Computed properties of In5N2As3 (I-4m2)

In5N2As3 was built from Ga5P2As3 (I-4m2; itself made from GaAs by substitution) by replacing P by N, then replacing Ga by In.

Structure relaxed by r2SCAN in our DFT code. Relaxed separately: the hybrid HSE06 (our DFT code) and PBEsol (our DFT code).

Computing times, on virtual CPUs of a shared AMD EPYC server
Method | k-points | One run
r2SCAN (our DFT code) | 7×7×7 | 2.1 min on 1 CPU
r2SCAN (VASP) | 7×7×7 | not given
PBEsol (our DFT code) | 7×7×7 | 69 s on 1 CPU
r2SCAN+D3(BJ)-ATM (our DFT code) | 7×7×7 | 71 s on 1 CPU
r2SCAN-L (VASP) | 7×7×7 | not given
PBEsol0 (VASP) | 4×4×4 | not given
HSE06 (our DFT code) | 4×4×4 | 1.7 min on 2 CPUs
One run is the wall time to compute the 10-atom cell from scratch, at fixed geometry with those k-points, plus any analysis of its bands, orbitals and charges, which differs between methods. Semilocal runs correct the energies, forces and stresses of HSE06 (our DFT code) for a coarse k-mesh, and a single run's time leaves them out.

The hardness isn't simulated, but is estimated as 0.151 times the shear modulus, by Teter's empirical rule. In tests on known covalent crystals, that was typically within 20% of the measured hardness, and at times 50% off. It leaves out the hardening of real samples by alloying, dopants and other defects.

data_In5N2As3
_symmetry_space_group_name_H-M 'I-4m2'
_symmetry_Int_Tables_number 119
_cell_length_a 4.058
_cell_length_b 4.058
_cell_length_c 27.233
_cell_angle_alpha 90
_cell_angle_beta 90
_cell_angle_gamma 90
loop_
_atom_site_label
_atom_site_fract_x
_atom_site_fract_y
_atom_site_fract_z
N1 0.5 0 0.0335
In1 0 0 0
In2 0 0 0.4284
In3 0 0 0.1904
As1 0 0.5 0.1312
As2 0.5 0 0.25

Property | Method and value
Formation energy (eV/atom) | r2SCAN gives −0.121, HSE06 gives −0.021, PBEsol gives 0.027
Volume per atom (Å³) | r2SCAN gives 22.42, HSE06 gives 22.33, PBEsol gives 22.21
Bulk modulus (GPa) | PBEsol gives 77
Vickers hardness estimate (GPa) | PBEsol gives 4.5
Shear modulus (GPa) | PBEsol gives 30
Debye temperature from elasticity (K) | PBEsol gives 261

It has no band gap in r2SCAN. It has none in HSE06 either. The hybrid PBEsol0 in the program VASP disagrees on the band gap, giving 0.34 eV.

At 0 K, r2SCAN finds no imaginary vibration at the zone centre.